Relaxed structures: CdHg2ZnS4

Biaxial strain was applied to CdHg2ZnS4 in the (100) plane. Positive strain is tensile. Indices refer to the conventional cell of the ordered crystal (Amm2). The atoms and the rest of the lattice relaxed, so that the only stress is the imposed one.

CdHg2ZnS4 (Amm2), +1.5% biaxial strain in the (100) plane, relaxed in PBEsol (VASP):
{"group": "Amm2", "cell": {"a": 3.987, "b": 8.251, "c": 11.668}, "sites": [["Cd", "2a", 0, 0, 0.0038], ["Hg", "4e", 0.5, 0.2465, 0.2522], ["S", "2b", 0.5, 0, 0.3871], ["S", "2b", 0.5, 0, 0.8745], ["S", "4d", 0, 0.2367, 0.6148], ["Zn", "2a", 0, 0, 0.5007]]}

CdHg2ZnS4 (Amm2), +3% biaxial strain in the (100) plane, relaxed in PBEsol (VASP):
{"group": "Amm2", "cell": {"a": 3.932, "b": 8.373, "c": 11.841}, "sites": [["Cd", "2a", 0, 0, 0.0055], ["Hg", "4e", 0.5, 0.2475, 0.2537], ["S", "2b", 0.5, 0, 0.3854], ["S", "2b", 0.5, 0, 0.8735], ["S", "4d", 0, 0.2367, 0.6135], ["Zn", "2a", 0, 0, 0.5012]]}

CdHg2ZnS4 (Amm2), +4.5% biaxial strain in the (100) plane, relaxed in PBEsol (VASP):
{"group": "Amm2", "cell": {"a": 3.881, "b": 8.495, "c": 12.013}, "sites": [["Cd", "2a", 0, 0, 0.0067], ["Hg", "4e", 0.5, 0.2482, 0.255], ["S", "2b", 0.5, 0, 0.3841], ["S", "2b", 0.5, 0, 0.8725], ["S", "4d", 0, 0.2369, 0.6125], ["Zn", "2a", 0, 0, 0.5016]]}

CdHg2ZnS4 (Amm2), +4.5% biaxial strain in the (100) plane, other dimensions held, relaxed in PBEsol (VASP):
{"group": "Amm2", "cell": {"a": 4.046, "b": 8.495, "c": 12.013}, "sites": [["Cd", "2a", 0, 0, 0.0034], ["Hg", "4e", 0.5, 0.2487, 0.2523], ["S", "2b", 0.5, 0, 0.3864], ["S", "2b", 0.5, 0, 0.8746], ["S", "4d", 0, 0.2376, 0.6149], ["Zn", "2a", 0, 0, 0.5012]]}
